Triclinic AuAsS2 from first principles

AuAsS2 was modelled from AuSbS2 (P-1) by replacing Sb by As.

PBEsol: plane-wave DFT (our DFT code), gave the structure
G0W0@HSE06: many-body GW (VASP), at the PBEsol geometry
r2SCAN: meta-GGA DFT (our DFT code), relaxed for itself

Computing times, on virtual CPUs of a shared AMD EPYC server
Method | k-points | One run
PBEsol (our DFT code) | 5×4×4 | 45 s on 1 CPU
r2SCAN (our DFT code) | 5×4×4 | 32 s on 1 CPU
OFR2 (VASP) | 5×4×4 | not given
HSE06 (VASP) | 3×3×3 | not given
DD-RSH-CAM (VASP) | 3×3×3 | not given
G0W0@HSE06 (VASP) | 2×2×2 | not given
evGW0@r2SCAN (VASP) | 2×2×2 | not given
One run is the wall time to compute the 8-atom cell from scratch, at fixed geometry with those k-points, plus any analysis of its bands, orbitals and charges, which differs between methods. One run of DD-RSH-CAM (VASP) leaves out the run for its permittivity.

The cell's proportions changed by 23% as it relaxed. The G0W0@HSE06 gap is rough, as its basis and k-mesh aren't fully converged. The formation energy's elemental references include the S8 molecule.

Property | Method and value
Band gap (eV) | PBEsol gives 0.50, G0W0@HSE06 gives 1.27, r2SCAN gives 1.13
Formation energy (eV/atom) | PBEsol gives −0.042, r2SCAN gives −0.083
Volume per atom (Å³) | PBEsol gives 23.26, r2SCAN gives 25.15
Mean static permittivity | PBEsol gives 22.0, r2SCAN gives 25.5
Bulk modulus (GPa) | PBEsol gives 24, r2SCAN gives 25
Harmonic-mean electron mass (m_e) | PBEsol gives 0.396, r2SCAN gives 0.421

In PBEsol the gap is indirect; the valence edge is mainly S p and Au d. The self-consistent evGW0@r2SCAN in the program VASP gives a band gap of 1.18 eV. The machine-learned potential PET-OMat-S has no result, as it relaxes the crystal to another structure.

At 0 K, PBEsol finds no imaginary vibration at the zone centre.

Triclinic, P-1 (No. 2), with a = 5.289 Å, b = 6.100 Å, c = 6.211 Å, α = 109.1°, β = 93.3°, γ = 98.5°
S 2i (0.783, 0.112, 0.156), 2i (0.428, 0.723, 0.299)
As 2i (0.380, 0.079, 0.271)
Au 2i (0.046, 0.472, 0.244)

As has 4 S at 2.29 to 2.62 Å.